Crystal record: HfVCo7 (Cmme)

The starting structure is that of Hf2Co7 (C2/m), with the Hf on one of its sites replaced by V.

Method
VASP relaxed the atoms and the lattice in PBE, with PBE PAW potentials (V_pv, Co, Hf_pv), a 520 eV cutoff, Gaussian smearing of 0.1 eV and 7×7×2 k-points along the computed cell's own vectors. The spins are collinear and spin–orbit coupling is left out, so no moment has an orbital part. An atom's moment is the part within a sphere round it, so the atoms' moments needn't add up to the cell's. In a test, such moments on V to Ni lay typically 0.2 to 0.4 μB from measured ordered moments.

Computing times, on virtual CPUs of a shared Intel Xeon server
Method | k-points | Work | Runs | Total CPU time
PBE (VASP) | 7×7×2 | 1 cell of 18 atoms, relaxed | 7 | 6 h
A total includes any relaxation, mostly from another method's geometry, and further runs for band edges, spin states, other properties or references, whose cells and meshes can differ.

The PBE formation energy is against the pure elements, each relaxed by the same method, and has no fitted corrections. In a test on known compounds, such values lay typically 0.05 eV per atom from measured enthalpies, and over 0.18 in one case of ten. It doesn't show whether the crystal is stable against other compounds.

Structure
The crystal is orthorhombic (Cmme). Its 18-atom cell in POSCAR format:
HfVCo7
1.0
2.2307 -4.1517 0.0858
2.2307 4.1517 0.0858
-0.4515 0 11.741
V Co Hf
2 14 2
Direct
0.75 0.75 0.3827
0.25 0.25 0.6173
0.25 0.75 0.7398
0.75 0.25 0.7398
0.75 0.25 0.2602
0.25 0.75 0.2602
0.9179 0.5821 0.9212
0.5821 0.9179 0.9212
0.0821 0.4179 0.0788
0.4179 0.0821 0.0788
0.9 0.6 0.5674
0.6 0.9 0.5674
0.1 0.4 0.4326
0.4 0.1 0.4326
0.75 0.75 0.744
0.25 0.25 0.256
0.75 0.75 0.1214
0.25 0.25 0.8786

Spin moments in μB, in the same order of atoms:
PBE: −0.87 −0.87 1.25 1.25 1.25 1.25 1.30 1.30 1.30 1.30 1.28 1.28 1.28 1.28 0.79 0.79 −0.26 −0.26

Results
Property | Method and value
Net spin moment of the 18-atom cell | PBE gives 14.14 μB
Formation energy | PBE gives −0.124 eV/atom
Volume | PBE gives 12.10 Å³ per atom

In PBE the state given has antiparallel spins that don't cancel, and no gap or one of under 0.1 eV. Its spins started with sizes of 2.5 μB on V and 2.5 μB on Co. The crystal was relaxed from a start with parallel spins. No other order was tried, so the true one is left open. The relaxation kept the symmetry of the atoms and their starting spins. Any distortions of under 0.02 Å were then averaged out. The crystal started in the space group C2/m and ended in Cmme.